Crystal record: NbVMn2 (Fm-3m)

The starting structure is a calculated one from the Alexandria database (agm001100350).

How was it computed?
r2SCAN: meta-GGA DFT (our DFT code), gave the structure
HSE06: hybrid DFT (our DFT code), at the r2SCAN geometry
PBEsol: plane-wave DFT (our DFT code), relaxed for itself
SevenNet-0: machine-learned potential, relaxed for itself

Computing times, on virtual CPUs of a shared AMD EPYC server
Method | k-points | One run
r2SCAN (our DFT code) | 11×11×11 | 19 s on 1 CPU
r2SCAN (VASP) | 11×11×11 | not given
PBEsol (our DFT code) | 11×11×11 | 14 s on 1 CPU
TASK (VASP) | 11×11×11 | not given
r2SCAN+rVV10 (our DFT code) | 11×11×11 | 12 s on 1 CPU
HSE06 (our DFT code) | 10×10×10 | 45 s on 6 CPUs
SevenNet-0 | n/a | under 1 s on 1 CPU
PBEsol+DMFT (w2dynamics) | 10×10×10 | not given
One run is the wall time to compute the 4-atom cell from scratch, at fixed geometry with those k-points, plus any analysis of its bands, orbitals and charges, which differs between methods. DMFT's k-points and times are for primitive cells, which can have fewer atoms, and one run covers its bands and all the iterations of its loop.

The properties listed below are for a state with no moment on Mn. The formation energy's elemental references include antiferromagnetic fcc Mn. HSE06 tends to make a metal's bands too wide and its moments too large, so a GGA is often nearer to measurement. The density of states is a broadened average over interpolated bands, and can be 20% or more from the value at the Fermi level itself.

What does the calculation predict?
Property | Method and value
Formation energy (eV/atom) | r2SCAN gives −0.031, PBEsol gives −0.200, SevenNet-0 gives −0.173
Volume per atom (Å³) | r2SCAN gives 12.93, PBEsol gives 12.66, SevenNet-0 gives 13.15
Bulk modulus (GPa) | PBEsol gives 248
Density of states at E_F (states/eV per atom) | r2SCAN gives 0.34, HSE06 gives 0.25, PBEsol gives 0.39
Shear modulus (GPa) | PBEsol gives 108
Debye temperature from elasticity (K) | PBEsol gives 515
Highest phonon at Γ (cm⁻¹) | PBEsol gives 280, SevenNet-0 gives 182

It has no band gap in r2SCAN, and the states at the Fermi level are mainly Mn d and V d. It has none in HSE06 either. Dynamical mean-field theory (PBEsol+DMFT in w2dynamics; U = 6 eV and J = 0.76 eV on Mn d; U = 3 eV and J = 0.48 eV on Nb d; U = 4.9 eV and J = 0.64 eV on V d) describes the paramagnet at 600 K. Such results depend on U and J. The paramagnet is a Fermi liquid. It has a mass enhancement of 1.3 and no large unscreened d moment.

What is known of its stability?
At 0 K, PBEsol finds no imaginary vibration at the zone centre, though SevenNet-0 finds almost no stiffness against one strain.

Where are the atoms?
The crystal is cubic (Fm-3m). Its primitive cell in extended XYZ format, in Å:
4
Lattice="0 2.9574 2.9574 2.9574 0 2.9574 2.9574 2.9574 0" pbc="T T T"
V 2.957 2.957 2.957
Mn 1.479 1.479 1.479
Mn 4.436 4.436 4.436
Nb 0 0 0